Crystal record: Cs2Ag2SiGeO6 (C2)

This crystal was derived from KAgSiO3 (C2/c; itself made from KNaTiO3 by substitution) by replacing 50% of the Si by Ge in an ordered pattern, then replacing K by Cs.

PBEsol: plane-wave DFT, gave the structure
HSE06: hybrid DFT, at the PBEsol geometry
MACE-MPA-0+D3(BJ): machine-learned potential, relaxed for itself

Computing times, on virtual CPUs of a shared Intel Xeon (Granite Rapids) server
Method | k-points | One run
PBEsol | 5×5×5 | 2.3 min on 1 CPU
r2SCAN | 5×5×5 | 1.7 min on 1 CPU
HSE06 | 3×3×3 | 6.2 min on 1 CPU
MACE-MPA-0+D3(BJ) | n/a | under 1 s on 1 CPU
One run is the wall time to compute the 12-atom cell from scratch, at fixed geometry with those k-points, plus any analysis of its bands, orbitals and charges, which differs between methods.

The crystal is monoclinic (C2). Its primitive cell in POSCAR format:
Cs2Ag2SiGeO6
1.0
-3.0766 6.5882 -0.4489
-3.0766 -6.5882 -0.4489
0.0674 0 5.2467
O Ge Si Cs Ag
6 1 1 2 2
Direct
0.8018 0.8507 0.3981
0.8527 0.7922 0.9176
0.1493 0.1982 0.1019
0.2078 0.1473 0.5824
0.1669 0.8331 0.25
0.8239 0.1761 0.75
0.9538 0.0462 0.75
0.0458 0.9542 0.25
0.7388 0.2612 0.25
0.2547 0.7453 0.75
0.4676 0.5324 0.25
0.537 0.463 0.75

Si has 5 O at 1.60 to 1.92 Å; Ge has 5 O at 1.71 to 2.01 Å.

At 0 K, PBEsol finds no imaginary vibration at the zone centre.

Property | Method and value
Band gap (eV) | PBEsol gives 1.54, HSE06 gives 2.94
Formation energy (eV/atom) | PBEsol gives −1.563, MACE-MPA-0+D3(BJ) gives −1.688
Volume per atom (Å³) | PBEsol gives 17.69, MACE-MPA-0+D3(BJ) gives 18.11
Bulk modulus (GPa) | MACE-MPA-0+D3(BJ) gives 41
Harmonic-mean electron mass (m_e) | PBEsol gives 0.417
Harmonic-mean hole mass (m_e) | PBEsol gives 1.15

In PBEsol the gap is indirect; the valence edge is mainly Ag d and O p.